Relaxed structures: Sn2SSe

In a sheet of Sn2SSe, a fraction x of the Se atoms was replaced by Te. Every composition used one cell of 8 atoms with 2 of these sites, and the atoms and the in-plane lattice relaxed.

A sheet of Sn4S2TeSe, unstable to distortion according to a learned potential, relaxed in PBE (GPAW):
8
Lattice="4.32 4.32 0 -4.32 4.32 0 0 0 15.8099" pbc="T T F"
Sn 0 4.32 6.512
Sn 0 0 6.58
S -2.16 2.16 6.633
S 2.16 2.16 6.633
Sn -2.16 2.16 9.208
Sn 2.16 2.16 9.208
Se 0 4.32 9.196
Te 0 0 9.51
